Crystal record: Mn2Ni3O5 (R-3m)

This crystal was built from Co2Ni3O5 (R-3m; itself made from NiO by substitution) by replacing Co by Mn. The last PBE run on this cell left a force of 0.24 eV/Å and a stress of 2.2 GPa, so it isn't at rest in the electronic state that this run found.

VASP relaxed the cell in PBE, with PBE PAW potentials (O, Mn_pv, Ni), a 520 eV cutoff, Gaussian smearing of 0.1 eV. A copy was also relaxed with the machine-learned potential PET-OMat-S.

Computing times, on virtual CPUs of a shared server
Method | k-points | One run
PBE (VASP) | 11×11×11 | 6 min on 12 CPUs
PET-OMat-S | n/a | under 1 s on 1 CPU
One run is the wall time to compute the 10-atom cell from scratch, at fixed geometry with those k-points, plus any analysis of its bands, orbitals and charges, which differs between methods.

PBE often misses the gap of magnetic compounds like this one. The formation energy's elemental references include antiferromagnetic fcc Mn. The spins were started parallel, and another order may lie lower.

The crystal is trigonal (R-3m). Its primitive cell in extended XYZ format, in Å:
10
Lattice="-3.0715 0 0 1.5358 -2.66 0 1.5358 0.8867 12.2336" pbc="T T T"
O 0 0 3.644
O 0 -1.773 1.233
O 0 0 11.001
O 0 -1.773 8.59
O 1.536 -0.887 6.117
Mn 0 -1.773 4.783
Mn 0 0 7.45
Ni -1.536 -0.887 2.326
Ni 0 0 0
Ni 1.536 -0.887 9.908

Formation energy (eV/atom): PBE gives −0.811
Spin moment per atom (μB): PBE gives 1.29
Volume per atom (Å³): PBE gives 10.00, PET-OMat-S gives 10.21
Bulk modulus (GPa): PET-OMat-S gives 165

It has no band gap in PBE. In Quantum ESPRESSO, PBE gives a spin moment per atom of 1.45 μB.

At 0 K, PET-OMat-S finds no imaginary vibration in a supercell of 40 atoms.